Relaxed structures: Mn2Fe3Al3

Films of Mn2Fe3Al3 with (010) faces were cut to different thicknesses. Each has the bulk's composition, and bare surfaces. Indices refer to the conventional cell of the ordered crystal (Immm). The in-plane lattice was held at the bulk's, and all atoms relaxed.

The (010) surface of Mn2Fe3Al3 (Immm), 3.9 Å film, spin-polarized, relaxed in PBEsol (doubtful):
16
Lattice="16.0776 0 0 0 2.8 0 0 0 14.973" pbc="T T F"
Al 0 1.4 5.927
Al 5.992 0 6.198
Al 10.085 0 6.198
Fe 1.985 0 6.615
Fe 14.092 0 6.615
Mn 3.875 1.4 6.672
Mn 12.203 1.4 6.672
Fe 8.039 1.4 6.848
Fe 0 0 8.125
Mn 4.164 0 8.301
Mn 11.914 0 8.301
Fe 6.054 1.4 8.358
Fe 10.024 1.4 8.358
Al 2.047 1.4 8.775
Al 14.031 1.4 8.775
Al 8.039 0 9.046

The (010) surface of Mn2Fe3Al3 (Immm), 5.9 Å film, spin-polarized, relaxed in PBEsol (doubtful):
24
Lattice="16.0776 0 0 0 2.8 0 0 0 16.9459" pbc="T T F"
Al 6.006 0 6.367
Al 10.072 0 6.367
Al 0 1.4 6.365
Fe 2.121 0 6.477
Fe 13.957 0 6.477
Fe 8.039 1.4 6.469
Mn 3.877 1.4 6.624
Mn 12.201 1.4 6.624
Fe 0 0 8.473
Mn 4.129 0 8.473
Al 8.039 0 8.473
Mn 11.948 0 8.473
Al 1.947 1.4 8.473
Fe 5.954 1.4 8.473
Fe 10.124 1.4 8.473
Al 14.131 1.4 8.473
Mn 3.877 1.4 10.322
Mn 12.201 1.4 10.322
Fe 2.121 0 10.469
Fe 13.957 0 10.469
Fe 8.039 1.4 10.477
Al 6.006 0 10.579
Al 10.072 0 10.579
Al 0 1.4 10.581

The (010) surface of Mn2Fe3Al3 (Immm), 7.9 Å film, spin-polarized, relaxed in PBEsol (doubtful):
32
Lattice="16.0776 0 0 0 2.8 0 0 0 18.9189" pbc="T T F"
Al 5.999 0 6.306
Al 10.078 0 6.306
Al 0 1.4 6.427
Fe 2.112 0 6.519
Fe 13.966 0 6.519
Fe 8.039 1.4 6.466
Mn 3.875 1.4 6.637
Mn 12.203 1.4 6.637
Mn 4.088 0 8.446
Mn 11.989 0 8.446
Fe 5.931 1.4 8.407
Fe 10.147 1.4 8.407
Fe 0 0 8.483
Al 8.039 0 8.46
Al 1.955 1.4 8.531
Al 14.122 1.4 8.531
Al 6.083 0 10.388
Al 9.994 0 10.388
Fe 8.039 1.4 10.436
Fe 2.108 0 10.512
Fe 13.97 0 10.512
Al 0 1.4 10.459
Mn 3.95 1.4 10.473
Mn 12.127 1.4 10.473
Mn 4.164 0 12.281
Mn 11.914 0 12.281
Fe 5.927 1.4 12.4
Fe 10.151 1.4 12.4
Fe 0 0 12.452
Al 8.039 0 12.492
Al 2.04 1.4 12.613
Al 14.038 1.4 12.613

The (010) surface of Mn2Fe3Al3 (Immm), 9.9 Å film, spin-polarized, relaxed in PBEsol (doubtful):
40
Lattice="16.0776 0 0 0 2.8 0 0 0 20.8918" pbc="T T F"
Al 5.994 0 6.341
Al 10.084 0 6.341
Al 0 1.4 6.404
Fe 2.129 0 6.459
Fe 13.948 0 6.459
Fe 8.039 1.4 6.495
Mn 3.883 1.4 6.681
Mn 12.194 1.4 6.681
Fe 5.935 1.4 8.448
Fe 10.143 1.4 8.448
Fe 0 0 8.451
Mn 4.094 0 8.466
Al 8.039 0 8.483
Mn 11.983 0 8.466
Al 1.946 1.4 8.484
Al 14.132 1.4 8.484
Fe 2.138 0 10.446
Al 6.072 0 10.446
Al 10.006 0 10.446
Fe 13.94 0 10.446
Al 0 1.4 10.446
Mn 3.991 1.4 10.446
Fe 8.039 1.4 10.446
Mn 12.086 1.4 10.446
Fe 0 0 12.44
Mn 4.094 0 12.426
Al 8.039 0 12.409
Mn 11.983 0 12.426
Al 1.946 1.4 12.408
Fe 5.935 1.4 12.444
Fe 10.143 1.4 12.444
Al 14.132 1.4 12.408
Mn 3.883 1.4 14.211
Mn 12.194 1.4 14.211
Fe 2.129 0 14.433
Fe 13.948 0 14.433
Fe 8.039 1.4 14.397
Al 0 1.4 14.488
Al 5.994 0 14.551
Al 10.084 0 14.551
